Relaxed structures: MgH2

Films of MgH2 with (001) faces were cut to different thicknesses. Each has the bulk's composition, and bare surfaces. The in-plane lattice was held at the bulk's, and all atoms relaxed.

The (001) surface of MgH2 (P42/mnm), 6.0 Å film, relaxed in PBE (GPAW):
12
Lattice="4.5044 0 0 0 4.5044 0 0 0 17.5119" pbc="T T F"
H 3.509 0.995 6.372
H 0.995 3.509 6.372
Mg 2.252 2.252 6.827
Mg 0 0 7.729
H 1.332 1.332 8.152
H 3.172 3.172 8.152
H 3.584 0.92 9.36
H 0.92 3.584 9.36
Mg 2.252 2.252 9.783
Mg 0 0 10.685
H 1.257 1.257 11.14
H 3.247 3.247 11.14

The (001) surface of MgH2 (P42/mnm), 9.0 Å film, relaxed in PBE (GPAW):
18
Lattice="4.5044 0 0 0 4.5044 0 0 0 20.5199" pbc="T T F"
H 3.523 0.982 6.38
H 0.982 3.523 6.38
Mg 2.252 2.252 6.747
Mg 0 0 7.812
H 1.345 1.345 8.102
H 3.159 3.159 8.102
H 3.618 0.886 9.426
H 0.886 3.618 9.426
Mg 2.252 2.252 9.639
Mg 0 0 10.881
H 1.366 1.366 11.093
H 3.138 3.138 11.093
H 3.597 0.907 12.418
H 0.907 3.597 12.418
Mg 2.252 2.252 12.708
Mg 0 0 13.772
H 1.271 1.271 14.14
H 3.234 3.234 14.14

The (001) surface of MgH2 (P42/mnm), 12.0 Å film, relaxed in PBE (GPAW):
24
Lattice="4.5044 0 0 0 4.5044 0 0 0 23.5278" pbc="T T F"
H 3.526 0.979 6.377
H 0.979 3.526 6.377
Mg 2.252 2.252 6.721
Mg 0 0 7.83
H 1.347 1.347 8.082
H 3.157 3.157 8.082
H 3.624 0.881 9.444
H 0.881 3.624 9.444
Mg 2.252 2.252 9.597
Mg 0 0 10.937
H 1.368 1.368 11.055
H 3.136 3.136 11.055
H 3.62 0.884 12.473
H 0.884 3.62 12.473
Mg 2.252 2.252 12.591
Mg 0 0 13.93
H 1.371 1.371 14.084
H 3.133 3.133 14.084
H 3.599 0.905 15.446
H 0.905 3.599 15.446
Mg 2.252 2.252 15.698
Mg 0 0 16.806
H 1.274 1.274 17.151
H 3.231 3.231 17.151

The (001) surface of MgH2 (P42/mnm), 15.0 Å film, relaxed in PBE (GPAW):
30
Lattice="4.5044 0 0 0 4.5044 0 0 0 26.5357" pbc="T T F"
H 3.527 0.978 6.373
H 0.978 3.527 6.373
Mg 2.252 2.252 6.71
Mg 0 0 7.832
H 1.347 1.347 8.073
H 3.157 3.157 8.073
H 3.625 0.879 9.446
H 0.879 3.625 9.446
Mg 2.252 2.252 9.582
Mg 0 0 10.951
H 1.368 1.368 11.04
H 3.137 3.137 11.04
H 3.624 0.881 12.489
H 0.881 3.624 12.489
Mg 2.252 2.252 12.555
Mg 0 0 13.981
H 1.371 1.371 14.047
H 3.133 3.133 14.047
H 3.62 0.885 15.496
H 0.885 3.62 15.496
Mg 2.252 2.252 15.584
Mg 0 0 16.954
H 1.373 1.373 17.09
H 3.132 3.132 17.09
H 3.6 0.905 18.463
H 0.905 3.6 18.463
Mg 2.252 2.252 18.704
Mg 0 0 19.826
H 1.274 1.274 20.163
H 3.23 3.23 20.163
